Relaxed structures: WSi2

The amount of Ni in strained WSi2 was varied, by putting it in place of one Si atom in cells of 27, 15 and 6 atoms. In each cell the atoms and the lattice normal to the strained plane relaxed.

Ni substituting for Si in WSi2 (I4/mmm), under -3.6% of biaxial strain in the (001) plane, 5.56% Ni, relaxed in PBEsol (VASP):
{"group": "I4mm", "cell": {"a": 9.266, "c": 8.025}, "sites": [["Ni", "2a", 0, 0, 0.6569], ["Si", "2a", 0, 0, 0.9885], ["Si", "8c", 0.156, 0.156, 0.505], ["Si", "8c", 0.1685, 0.1685, 0.1641], ["Si", "8d", 0, 0.3296, 0.6685], ["Si", "8d", 0, 0.3341, 0.001], ["W", "2a", 0, 0, 0.3169], ["W", "8c", 0.1694, 0.1694, 0.8374], ["W", "8d", 0, 0.3333, 0.3334]]}

Ni substituting for Si in WSi2 (I4/mmm), under -3.6% of biaxial strain in the (001) plane, 10% Ni, relaxed in PBEsol (VASP):
{"group": "I4", "cell": {"a": 6.906, "c": 8.063}, "sites": [["Ni", "2a", 0, 0, 0.8816], ["Si", "2a", 0, 0, 0.5394], ["Si", "8c", 0.097, 0.2869, 0.0277], ["Si", "8c", 0.1025, 0.3023, 0.3671], ["W", "2a", 0, 0, 0.2095], ["W", "8c", 0.0982, 0.3019, 0.6976]]}

Ni substituting for Si in WSi2 (I4/mmm), under -3.6% of biaxial strain in the (001) plane, 25% Ni, relaxed in PBEsol (VASP):
6
Lattice="3.0886 3.0886 0 3.0886 -3.0886 0 -1.5443 1.5443 -4.0833" pbc="T T T"
W 1.544 1.544 -4.047
Si 0 0 -2.702
Si 3.089 0 -2.641
Ni 1.544 -1.544 -1.507
Si 1.544 1.544 -1.326
W 0 0 -0.027
